Crystal record: AgScZr2 (Pmm2)

AgScZr2 was derived from MgScZr2 (Pmm2) by replacing Mg by Ag.

The geometry is from r2SCAN (our DFT code, 500 eV cutoff) under symmetry constraints. Values from PBEsol (our DFT code) follow a separate relaxation.

Computing times, on virtual CPUs of a shared AMD EPYC server
Method | k-points | One run
r2SCAN (our DFT code) | 12×9×6 | 70 s on 1 CPU
PBEsol (our DFT code) | 12×9×6 | 55 s on 1 CPU
SCAN (GPAW) | 12×9×6 | not given
OFR2 (VASP) | 12×9×6 | not given
HSE06 (our DFT code) | 10×7×5 | 2.1 min on 2 CPUs
One run is the wall time to compute the 4-atom cell from scratch, at fixed geometry with those k-points, plus any analysis of its bands, orbitals and charges, which differs between methods.

The cell's proportions changed by 72% as it relaxed. To within 0.02 Å, the relaxed crystal has the higher symmetry P4mm. In a test of crystals so near a higher symmetry, about one in twenty had stopped over 1 meV per atom short of its minimum. The plasma energy is the unscreened one, from the bands' slopes on the Fermi surface, which was sampled on a fine grid of its own, and not on the k-mesh. It is not the plasmon's energy, which is shifted by transitions between bands. Among metals that have been measured, Drude fits to optical data mostly come within 10% of such values for simple and noble metals. They are up to about 40% lower for transition metals and their compounds, and lower still for strongly correlated ones. The mean over directions is a root mean square. The resistivity is only the part that phonons cause in a perfect, ordered crystal, by the Boltzmann equation with harmonic phonons and no thermal expansion. In tests, half of 74 compounds measured 1.1 to 2 times r2SCAN's value, or 1.2 to 2.1 times PBEsol's, in part from their defects. A quarter measured more, carbides often several times as much, and a few about a third less than was computed. With a mean free path under about 3 nm a real metal's resistivity begins to saturate. That is left out, and may be why PBEsol puts titanium's and vanadium's about 25% high. Vanadium's is 60% high in r2SCAN, which makes its coupling too strong. The mean over directions is the inverse of the mean conductivity, and is near a polycrystal's value.

The crystal is orthorhombic (Pmm2). Its primitive cell in extended XYZ format, in Å:
4
Lattice="3.2346 0 0 0 3.2307 0 0 0 8.3213" pbc="T T T"
Ag 1.617 1.615 2.106
Sc 0 0 0.227
Zr 0 0 4.107
Zr 1.617 1.615 6.283

Formation energy (eV/atom): r2SCAN gives −0.093, PBEsol gives −0.120
Volume per atom (Å³): r2SCAN gives 21.74, PBEsol gives 20.84
Resistivity from phonons at 300 K (mean over directions), in μΩ cm: PBEsol gives 56.9
Drude plasma energy (mean over directions), in eV: r2SCAN gives 3.53, PBEsol gives 3.63

It has no band gap in r2SCAN, and the states at the Fermi level are mainly Zr d and Sc d. It has none in HSE06 either.

At 0 K, r2SCAN finds no imaginary vibration in a supercell of 128 atoms.